Relaxed structures: YNi4Ga6

One point defect at a time was put into YNi4Ga6: Ni vacancy (8-fold site); Ni-on-Ga antisite (12-fold site). The perfect cell has 33 atoms. Its lattice was held, and the atoms relaxed.

A neutral Ni vacancy (8-fold site) in YNi4Ga6 (P-6m2), 33-atom cell, relaxed in r2SCAN:
32
Lattice="3.4337 -5.9474 3.8962 3.4337 5.9474 3.8962 -6.8674 0 3.8962" pbc="T T T"
Ga -1.355 -3.183 3.896
Ga 1.392 -3.187 3.897
Ni -3.438 -1.98 3.896
Y -6.85 -0.01 3.896
Y 0.025 0.032 3.873
Ga -3.436 0.415 3.915
Ga -2.101 2.754 3.918
Ga 2.095 2.782 3.891
Ni -0.022 3.911 3.91
Ni -1.284 -4.706 5.818
Ga -3.425 -3.597 5.85
Ga 3.424 -3.577 5.815
Ni -0.005 -2.484 5.827
Ga -4.82 -1.175 5.84
Ga 2.032 -1.173 5.844
Ga -2.047 -1.147 5.823
Ni 4.715 1.246 5.812
Ni -3.439 3.475 5.834
Ga -1.392 4.761 5.849
Ga 1.403 4.765 5.839
Ni 1.279 -4.706 5.876
Ga 4.81 -1.176 5.874
Ni -4.728 1.241 5.854
Ni 2.149 1.246 5.861
Ga -0.031 2.346 5.866
Ni 3.434 3.465 5.871
Ga -1.361 -3.206 7.798
Ni -3.398 -1.936 7.779
Y -0.015 -0.037 7.816
Ga -3.435 0.442 7.77
Ga 3.456 0.388 7.792
Ga -2.077 2.768 7.774

A neutral Ni vacancy (8-fold site) in YNi4Ga6 (P-6m2), 33-atom cell, relaxed in PBEsol:
32
Lattice="3.4274 -5.9364 3.8684 3.4274 5.9364 3.8684 -6.8548 0 3.8684" pbc="T T T"
Y 0.027 0.02 3.839
Ga -1.351 -3.177 3.868
Ga 1.389 -3.178 3.869
Ni -3.424 -1.981 3.868
Y -6.841 -0.008 3.868
Ga -3.424 0.411 3.895
Ga -2.094 2.736 3.902
Ga 2.08 2.777 3.864
Ni -0.03 3.907 3.882
Ni -1.282 -4.699 5.783
Ni 1.279 -4.701 5.833
Ga -3.417 -3.597 5.81
Ga 3.415 -3.581 5.776
Ni -0.004 -2.477 5.792
Ga -4.819 -1.169 5.793
Ga 2.018 -1.165 5.803
Ga 4.809 -1.167 5.829
Ga -2.027 -1.121 5.785
Ni -4.725 1.239 5.81
Ni 2.143 1.242 5.813
Ni 4.711 1.243 5.772
Ga -0.043 2.316 5.82
Ni -3.436 3.473 5.795
Ni 3.428 3.46 5.822
Ga -1.397 4.758 5.812
Ga 1.406 4.758 5.795
Ga -1.365 -3.19 7.741
Ni -3.398 -1.928 7.723
Ga -3.417 0.445 7.703
Ga 3.447 0.386 7.736
Ga -2.068 2.76 7.71
Y -0.004 -0.033 7.766

A neutral Ni vacancy (8-fold site) in YNi4Ga6 (P-6m2), 33-atom cell, relaxed in r2SCAN+rVV10:
32
Lattice="3.4213 -5.9259 3.8833 3.4213 5.9259 3.8833 -6.8426 0 3.8833" pbc="T T T"
Ga -1.349 -3.172 3.883
Ga 1.387 -3.174 3.885
Ni -3.423 -1.974 3.883
Y -6.826 -0.009 3.883
Y 0.023 0.028 3.859
Ga -3.42 0.414 3.905
Ga -2.093 2.739 3.909
Ga 2.086 2.772 3.879
Ni -0.024 3.896 3.896
Ni -1.277 -4.689 5.801
Ga -3.411 -3.582 5.832
Ga 3.411 -3.565 5.795
Ni -0.006 -2.473 5.81
Ga -4.803 -1.172 5.819
Ga 2.024 -1.169 5.825
Ga -2.039 -1.131 5.804
Ni -4.71 1.237 5.835
Ni 2.139 1.242 5.84
Ni 4.698 1.242 5.795
Ga -0.04 2.332 5.845
Ni -3.426 3.46 5.815
Ni 3.422 3.451 5.849
Ga -1.387 4.745 5.831
Ga 1.396 4.745 5.818
Ni 1.274 -4.689 5.855
Ga 4.793 -1.172 5.855
Ga -3.418 0.443 7.741
Ga -2.068 2.755 7.745
Ga -1.357 -3.193 7.771
Ni -3.386 -1.927 7.754
Y -0.013 -0.034 7.791
Ga 3.442 0.386 7.765

A neutral Ni-on-Ga antisite (12-fold site) in YNi4Ga6 (P-6m2), 33-atom cell, relaxed in r2SCAN:
33
Lattice="3.4337 -5.9474 3.8962 3.4337 5.9474 3.8962 -6.8674 0 3.8962" pbc="T T T"
Y 3.413 -5.935 3.896
Ga -1.363 -3.178 3.896
Ga 1.368 -3.103 3.936
Ni -3.443 -1.977 3.896
Y 0.082 -0.033 3.949
Ga 3.357 0.349 3.946
Ga -3.42 0.432 3.894
Ga 2.096 2.767 3.911
Ni 0.051 3.946 3.974
Ni -1.289 -4.715 5.831
Ni 1.24 -4.678 5.825
Ga -3.453 -3.618 5.816
Ni -0.002 -2.472 5.835
Ni 2.197 -1.269 5.844
Ga -4.825 -1.168 5.819
Ga -2.037 -1.163 5.83
Ga 4.765 -1.167 5.834
Ni -2.192 1.266 5.844
Ni -3.453 3.463 5.836
Ga 3.393 -3.543 5.855
Ni 2.14 1.238 5.853
Ni -4.725 1.259 5.853
Ni 4.671 1.265 5.863
Ga -0.012 2.346 5.858
Ni 3.439 3.473 5.858
Ga -1.4 4.762 5.869
Ga 1.407 4.8 5.873
Ga 1.377 -3.082 7.743
Ni -3.392 -2.017 7.715
Y 0.07 -0.055 7.74
Ga -1.348 -3.199 7.778
Ga 3.372 0.366 7.753
Ga -2.084 2.745 7.795

A neutral Ni-on-Ga antisite (12-fold site) in YNi4Ga6 (P-6m2), 33-atom cell, relaxed in PBEsol:
33
Lattice="3.4274 -5.9364 3.8684 3.4274 5.9364 3.8684 -6.8548 0 3.8684" pbc="T T T"
Y 3.407 -5.925 3.868
Ga -1.362 -3.172 3.868
Ga 1.368 -3.096 3.906
Ni -3.436 -1.974 3.868
Y 0.079 -0.031 3.919
Ga 3.35 0.345 3.915
Ga -3.414 0.428 3.866
Ga 2.09 2.761 3.883
Ni 0.052 3.939 3.945
Ni -1.289 -4.706 5.789
Ni 1.242 -4.671 5.783
Ga -3.446 -3.623 5.774
Ga 3.389 -3.546 5.814
Ni 0.002 -2.456 5.793
Ni 2.186 -1.262 5.803
Ga -4.826 -1.162 5.776
Ga -2.025 -1.155 5.788
Ga 4.766 -1.162 5.791
Ni 2.128 1.226 5.812
Ni -4.723 1.254 5.81
Ni -2.185 1.261 5.803
Ni 4.666 1.26 5.822
Ga -0.012 2.331 5.817
Ni -3.447 3.463 5.795
Ni 3.431 3.469 5.816
Ga -1.407 4.761 5.829
Ga 1.415 4.796 5.831
Ga -1.346 -3.191 7.722
Ga 1.376 -3.074 7.69
Ni -3.385 -2.015 7.66
Y 0.067 -0.052 7.686
Ga 3.365 0.363 7.699
Ga -2.078 2.743 7.739

A neutral Ni-on-Ga antisite (12-fold site) in YNi4Ga6 (P-6m2), 33-atom cell, relaxed in r2SCAN+rVV10:
33
Lattice="3.4213 -5.9259 3.8833 3.4213 5.9259 3.8833 -6.8426 0 3.8833" pbc="T T T"
Y 3.401 -5.914 3.883
Ga -1.358 -3.167 3.883
Ga 1.364 -3.094 3.921
Ni -3.43 -1.97 3.883
Y 0.078 -0.03 3.934
Ga 3.348 0.348 3.931
Ga -3.407 0.43 3.881
Ga 2.087 2.756 3.898
Ni 0.05 3.933 3.958
Ni -1.283 -4.696 5.812
Ni 1.237 -4.661 5.807
Ga -3.441 -3.605 5.797
Ga 3.382 -3.532 5.836
Ni 0.001 -2.461 5.816
Ni 2.186 -1.262 5.825
Ga -4.808 -1.165 5.801
Ga -2.03 -1.159 5.811
Ga 4.75 -1.163 5.814
Ni 2.132 1.23 5.834
Ni -4.708 1.254 5.833
Ni -2.183 1.261 5.825
Ni 4.655 1.259 5.843
Ga -0.011 2.338 5.839
Ni -3.44 3.451 5.817
Ni 3.426 3.459 5.838
Ga -1.396 4.746 5.849
Ga 1.401 4.782 5.852
Ga 1.372 -3.073 7.719
Ni -3.381 -2.01 7.692
Y 0.065 -0.052 7.716
Ga 3.361 0.366 7.729
Ga -1.343 -3.186 7.752
Ga -2.076 2.736 7.769
